CaMgAgY (F-43m)

This crystal was built from CaMg2La (Fm-3m) by replacing 50% of the Mg by Ag in an ordered pattern, then replacing La by Y.

PBEsol: plane-wave DFT, gave the structure
HSE06: hybrid DFT, relaxed for itself
PET-OMat-S: machine-learned potential, relaxed for itself
r2SCAN: meta-GGA DFT, relaxed for itself

Computing times, on virtual CPUs of a shared AMD EPYC server
Method | k-points | One run
PBEsol | 10×10×10 | 39 s on 1 CPU
r2SCAN | 10×10×10 | 20 s on 1 CPU
HSE06 | 8×8×8 | 40 s on 6 CPUs
PET-OMat-S | n/a | under 1 s on 1 CPU
One run is the wall time to compute the 4-atom cell from scratch, at fixed geometry with those k-points, plus any analysis of its bands, orbitals and charges, which differs between methods.

The Fermi velocity is from interpolated bands, which at times puts it 10 to 20% too low. HSE06 tends to make a metal's bands too wide and its moments too large, so a GGA is often nearer to measurement. The density of states is a broadened average over interpolated bands, and can be 20% or more from the value at the Fermi level itself.

The crystal is cubic (F-43m). Its primitive cell in JSON:
{"lattice_angstrom": [[0.0, -3.697, 3.6968], [0.0, -3.697, -3.6968], [3.6968, 3.697, 0.0]], "species": ["Mg", "Ag", "Ca", "Y"], "fractional": [[0.25, 0.75, 0.5], [0.75, 0.25, 0.5], [0.0, 0.0, 0.0], [0.5, 0.5, 0.0]]}

At 0 K, PBEsol finds no imaginary vibration at the zone centre.

Property | PBEsol | HSE06 | PET-OMat-S | r2SCAN
Formation energy (eV/atom) | −0.148 | −0.140 | −0.147 | −0.138
Volume per atom (Å³) | 25.26 | 26.81 | 26.39 | 26.29
Bulk modulus (GPa) | 45 | 40 | 39 | 43
Density of states at E_F (states/eV per atom) | 0.74 | 0.63 | n/a | 0.74
Shear modulus (GPa) | 21 | 19 | 18 | 20
Debye temperature from elasticity (K) | 248 | 243 | 233 | 245
Highest phonon at Γ (cm⁻¹) | 227 | 220 | 216 | 226
Mean Fermi velocity (10⁵ m/s) | 4.0 | 5.6 | n/a | 4.5

It has no band gap in PBEsol. It has none in HSE06 either.